Computed properties of InAl3B2Sb6 (P3m1)

This crystal was modelled from InAl3B2P6 (P3m1; itself made from AlP by substitution) by replacing P by Sb.

The geometry is from r2SCAN (our DFT code, 500 eV cutoff) under symmetry constraints. Values from PBEsol (our DFT code) follow a separate relaxation.

Computing times, on virtual CPUs of a shared AMD EPYC server
Method | k-points | One run
r2SCAN (our DFT code) | 7×7×1 | 47 s on 1 CPU
r2SCAN (GPAW) | 7×7×1 | not given
PBEsol (our DFT code) | 7×7×1 | 27 s on 1 CPU
r2SCAN+D4 (our DFT code) | 7×7×1 | 25 s on 1 CPU
HSE06 (VASP) | 4×4×1 | not given
sX-LDA (VASP) | 4×4×1 | not given
One run is the wall time to compute the 12-atom cell from scratch, at fixed geometry with those k-points, plus any analysis of its bands, orbitals and charges, which differs between methods.

For the thermal conductivity, force constants were fitted to randomly displaced supercells, with k-meshes of their own, for the phonons' Boltzmann equation with three-phonon, four-phonon and isotope scattering. The crystal is perfect, ordered and at its 0 K volume, and conduction and scattering by electrons are left out. With r2SCAN or PBEsol, half of about 90 measured crystals came within a fifth and nine in ten within a factor of 2, not counting the softest and most anharmonic, for which no value is given. Where a gap was too narrow for Born charges, long-range dipole forces are left out, which in tests changed a value by up to about 10%. A random alloy can conduct several times less than an ordered one, and tens of times less if its masses differ widely.

Trigonal, P3m1 (No. 156), with a = 4.168 Å, c = 21.085 Å
B 1c (2/3, 1/3, 0.1853), 1b (1/3, 2/3, 0.3277)
Al 1c (2/3, 1/3, 0.4853), 1b (1/3, 2/3, 0.6589), 1c (2/3, 1/3, 0.8328)
Sb 1b (1/3, 2/3, 0.1529), 1c (2/3, 1/3, 0.2949), 1b (1/3, 2/3, 0.4375), 1c (2/3, 1/3, 0.6115), 1b (1/3, 2/3, 0.7853), 1c (2/3, 1/3, 0.9583)
In 1b (1/3, 2/3, 0.0195)

Property | Method and value
Formation energy (eV/atom) | r2SCAN gives 0.133, PBEsol gives 0.243
Volume per atom (Å³) | r2SCAN gives 26.44, PBEsol gives 25.92
Mean lattice thermal conductivity at 300 K (W/(m K)) | r2SCAN gives 9.95
Bulk modulus (GPa) | PBEsol gives 57

It has no band gap in r2SCAN.

At 0 K, r2SCAN finds no imaginary vibration at the zone centre. In r2SCAN it is unstable against its elements.